Relaxed structures: Y3Cu2Ga7

One point defect at a time was put into Y3Cu2Ga7: Ga vacancy (6-fold site); B interstitial. The perfect cell has 48 atoms. Its lattice was held, and the atoms relaxed.

Y3Cu2Ga7 (R-3m), relaxed in r2SCAN:
{"group": "R-3m", "cell": {"a": 5.422, "c": 25.036}, "sites": [["Cu", "6c", 0, 0, 0.3366], ["Ga", "3b", 0, 0, 0.5], ["Ga", "18h", 0.0096, 0.5048, 0.9208], ["Y", "3a", 0, 0, 0], ["Y", "6c", 0, 0, 0.1417]]}

Y3Cu2Ga7 (R-3m), relaxed in PBEsol:
{"group": "R-3m", "cell": {"a": 5.385, "c": 24.86}, "sites": [["Cu", "6c", 0, 0, 0.3365], ["Ga", "3b", 0, 0, 0.5], ["Ga", "18h", 0.0094, 0.5047, 0.9205], ["Y", "3a", 0, 0, 0], ["Y", "6c", 0, 0, 0.1416]]}

A neutral Ga vacancy (6-fold site) in Y3Cu2Ga7 (R-3m), 48-atom cell, relaxed in r2SCAN:
{"group": "R-3m", "cell": {"a": 10.844, "c": 25.036}, "sites": [["Cu", "6c", 0, 0, 0.1618], ["Cu", "18h", 0.0078, 0.5039, 0.8351], ["Ga", "9e", 0, 0.5, 0], ["Ga", "18h", 0.0805, 0.1611, 0.2454], ["Ga", "18h", 0.0832, 0.1663, 0.0818], ["Ga", "36i", 0.0042, 0.2519, 0.578], ["Y", "3b", 0, 0, 0.5], ["Y", "6c", 0, 0, 0.3586], ["Y", "9d", 0, 0.5, 0.5], ["Y", "18h", 0.0018, 0.5009, 0.3585]]}

A neutral Ga vacancy (6-fold site) in Y3Cu2Ga7 (R-3m), 48-atom cell, relaxed in PBEsol:
{"group": "R-3m", "cell": {"a": 10.769, "c": 24.86}, "sites": [["Cu", "6c", 0, 0, 0.1616], ["Cu", "18h", 0.0084, 0.5042, 0.8349], ["Ga", "9e", 0, 0.5, 0], ["Ga", "18h", 0.0806, 0.1611, 0.2456], ["Ga", "18h", 0.083, 0.166, 0.081], ["Ga", "36i", 0.0042, 0.2521, 0.5782], ["Y", "3b", 0, 0, 0.5], ["Y", "6c", 0, 0, 0.3588], ["Y", "9d", 0, 0.5, 0.5], ["Y", "18h", 0.0026, 0.5013, 0.3585]]}

A neutral B interstitial in Y3Cu2Ga7 (R-3m), 48-atom cell, relaxed in r2SCAN:
49
Lattice="0 -6.2609 -8.3452 -5.4221 3.1305 -8.3452 5.4221 3.1305 -8.3452" pbc="T T T"
Y 0.016 0 -21.532
Ga 1.605 -0.28 -18.947
Ga -1.261 -0.832 -18.616
Ga -0.075 1.566 -18.635
B 0.709 -1.825 -18.066
Cu -2.783 -1.63 -16.778
Cu 2.469 -1.527 -16.823
Cu 0.035 3.214 -16.779
Y 5.313 -3.099 -16.708
Y -2.629 1.499 -16.688
Cu 0.159 -0.256 -16.64
Ga -1.37 -0.831 -14.757
Ga 4.011 -0.827 -14.769
Ga 0.014 1.542 -14.816
Ga -2.722 -3.1 -14.712
Ga 2.712 -3.128 -14.746
Ga -4.024 -0.809 -14.727
Ga 1.296 3.848 -14.671
Ga -1.312 3.851 -14.701
Ga 1.421 -0.843 -14.609
Y -2.697 1.579 -13.165
Y 0.037 -3.155 -13.132
Y 2.69 1.552 -13.119
Ga 0.013 0.022 -12.53
Ga 5.404 -0.025 -12.533
Ga -2.673 4.681 -12.498
Y -2.639 -1.442 -12.009
Y 2.742 -1.604 -11.889
Y 0.01 3.134 -11.819
Ga 0.022 -1.633 -10.382
Ga -4.029 0.786 -10.382
Ga -1.282 -3.911 -10.294
Ga 1.327 -3.912 -10.332
Ga 1.41 0.726 -10.336
Ga -1.387 0.79 -10.289
Ga 4.017 0.812 -10.335
Ga -2.781 3.045 -10.342
Ga 2.606 3.081 -10.287
Y -2.67 -1.509 -8.359
Cu 0.075 -0.145 -8.424
Cu 0.049 -3.072 -8.27
Cu 2.694 1.451 -8.256
Cu -2.868 1.557 -8.261
Y -0.129 2.837 -8.207
Ga -1.355 0.692 -6.389
Ga -0.018 -1.552 -6.323
Ga 1.311 0.707 -6.321
Ga -2.644 1.568 -4.224
Y -0.03 -0.007 -3.548

A neutral B interstitial in Y3Cu2Ga7 (R-3m), 48-atom cell, relaxed in PBEsol:
49
Lattice="0 -6.2175 -8.2868 -5.3846 3.1088 -8.2869 5.3846 3.1088 -8.2869" pbc="T T T"
Y 0.015 -0.001 -21.379
Ga 1.596 -0.264 -18.818
Ga -1.25 -0.831 -18.499
Ga -0.087 1.556 -18.496
B 0.712 -1.821 -17.943
Cu -2.76 -1.619 -16.658
Cu 2.453 -1.523 -16.699
Cu 0.038 3.209 -16.659
Y 5.281 -3.071 -16.589
Y -2.607 1.49 -16.573
Cu 0.159 -0.262 -16.529
Ga -1.359 -0.826 -14.652
Ga 3.987 -0.823 -14.669
Ga 0.015 1.531 -14.72
Ga -2.703 -3.08 -14.599
Ga 2.693 -3.108 -14.638
Ga -3.997 -0.803 -14.619
Ga -1.305 3.825 -14.593
Ga 1.288 3.822 -14.553
Ga 1.41 -0.837 -14.495
Y -2.679 1.569 -13.077
Y 0.033 -3.134 -13.039
Y 2.673 1.54 -13.029
Ga 0.005 0.033 -12.444
Ga 5.363 -0.034 -12.445
Ga -2.658 4.65 -12.414
Y -2.619 -1.425 -11.929
Y 2.72 -1.594 -11.805
Y 0.009 3.112 -11.742
Ga 1.321 -3.883 -10.266
Ga 0.014 -1.621 -10.323
Ga 1.398 0.721 -10.271
Ga -3.998 0.775 -10.321
Ga 3.99 0.814 -10.271
Ga -2.756 3.024 -10.278
Ga -1.272 -3.894 -10.215
Ga -1.373 0.787 -10.211
Ga 2.581 3.062 -10.224
Cu 0.083 -0.154 -8.36
Y -2.655 -1.501 -8.3
Cu 0.056 -3.04 -8.216
Cu 2.675 1.442 -8.203
Cu -2.859 1.549 -8.206
Y -0.131 2.814 -8.144
Ga -0.019 -1.541 -6.266
Ga -1.348 0.688 -6.348
Ga 1.299 0.705 -6.271
Ga -2.62 1.549 -4.185
Y -0.027 -0.008 -3.521
